Ti2N2Te (P-3m1)

This crystal was derived from Ti2N2S (P-3m1) by replacing S by Te.

Our DFT code relaxed the cell in r2SCAN, with our DFT code's soft PAW datasets, plane waves to 500 eV, Gaussian smearing of 0.1 eV. A copy was also relaxed with the hybrid HSE06 (our DFT code) and PBEsol (our DFT code).

Computing times, on virtual CPUs of a shared AMD EPYC server
Method | k-points | One run
r2SCAN (our DFT code) | 13×13×6 | 47 s on 1 CPU
r2SCAN (VASP) | 13×13×6 | not given
PBEsol (our DFT code) | 13×13×6 | 38 s on 1 CPU
TM (VASP) | 13×13×6 | not given
r2SCAN+D3(BJ) (our DFT code) | 13×13×6 | 61 s on 1 CPU
HSE06 (our DFT code) | 12×12×6 | 61 s on 6 CPUs
RPA@r2SCAN (VASP) | n/a | not given
One run is the wall time to compute the 5-atom cell from scratch, at fixed geometry with those k-points, plus any analysis of its bands, orbitals and charges, which differs between methods. The RPA's time for a cell covers about twenty starts of its program, on the primitive cell and several k-meshes, which count as one run.

HSE06 tends to make a metal's bands too wide and its moments too large, so a GGA is often nearer to measurement. The density of states is a broadened average over interpolated bands, and can be 20% or more from the value at the Fermi level itself.

data_Ti2N2Te
_symmetry_space_group_name_H-M 'P-3m1'
_symmetry_Int_Tables_number 164
_cell_length_a 3.451
_cell_length_b 3.451
_cell_length_c 6.936
_cell_angle_alpha 90
_cell_angle_beta 90
_cell_angle_gamma 120
loop_
_atom_site_label
_atom_site_fract_x
_atom_site_fract_y
_atom_site_fract_z
N1 0.6667 0.3333 0.3733
Te1 0 0 0
Ti1 0.3333 0.6667 0.3372

At 0 K, PBEsol finds no imaginary vibration at the zone centre. The RPA's numerical error is about 5 meV per atom in a crystal with a clear gap and 15 in one without, or at times three times that, so it doesn't resolve smaller differences. In RPA@r2SCAN (VASP), at the r2SCAN geometry, this crystal's formation energy from the elements is −1.137 eV/atom.

Property | Method and value
Formation energy (eV/atom) | r2SCAN gives −1.337, HSE06 gives −1.256, PBEsol gives −1.281
Volume per atom (Å³) | r2SCAN gives 14.31, HSE06 gives 14.03, PBEsol gives 13.94
Bulk modulus (GPa) | r2SCAN gives 128, HSE06 gives 138, PBEsol gives 133
Density of states at E_F (states/eV per atom) | r2SCAN gives 0.29, HSE06 gives 0.21, PBEsol gives 0.32
Shear modulus (GPa) | r2SCAN gives 63, HSE06 gives 69, PBEsol gives 64
Debye temperature from elasticity (K) | r2SCAN gives 449, HSE06 gives 468, PBEsol gives 451

It has no band gap in r2SCAN, and the states at the Fermi level are mainly Ti d. It has none in HSE06 either. The machine-learned potential MACE-MPA-0 disagrees on the shear modulus, giving 37 GPa.